Crystal record: TaTiCo4Al2 (P4/mmm)

TaTiCo4Al2 was derived from NbCo2Al (P4/mmm; itself made from RuAl by substitution) by replacing Nb by Ti, then making a 1 + 1 superlattice of Ti and Ta (001) planes.

How was it computed?
PBE: plane-wave DFT (VASP), gave the structure
PET-OMat-S: machine-learned potential, relaxed for itself
r2SCAN: meta-GGA DFT (Quantum ESPRESSO), at the PBE geometry

Computing times, on virtual CPUs of a shared server
Method | k-points | One run
PBE (VASP) | 13×13×3 | not given
r2SCAN (Quantum ESPRESSO) | 13×13×3 | 23 min on 16 CPUs
PET-OMat-S | n/a | under 1 s on 1 CPU
One run is the wall time to compute the 8-atom cell from scratch, at fixed geometry with those k-points, plus any analysis of its bands, orbitals and charges, which differs between methods.

The spins were started parallel, and another order may lie lower.

Where are the atoms?
{"space_group": "P4/mmm (No. 123)", "abc_angstrom": [2.874, 2.874, 12.237], "angles": [90, 90, 90], "sites": [["Al", "2g", 0, 0, 0.2587], ["Co", "2h", 0.5, 0.5, 0.1437], ["Co", "2h", 0.5, 0.5, 0.3826], ["Ta", "1a", 0, 0, 0], ["Ti", "1b", 0, 0, 0.5]]}

What is known of its stability?
At 0 K, PET-OMat-S finds no imaginary vibration in a supercell of 32 atoms.

What does the calculation predict?
Property | Method and value
Formation energy (eV/atom) | PBE gives −0.459, PET-OMat-S gives −0.460
Spin moment per atom (μB) | PBE gives 0.00, r2SCAN gives 0.43
Volume per atom (Å³) | PBE gives 12.63, PET-OMat-S gives 12.67
Bulk modulus (GPa) | PET-OMat-S gives 176

It has no band gap in PBE, and the states at the Fermi level are mainly Co d. In Quantum ESPRESSO, PBE converged to another spin state. With 17×17×5 k-points in place of 13×13×3, PBE gives a spin moment per atom of 0.04 μB. The force field EAM has no result, as it relaxes the crystal to another structure.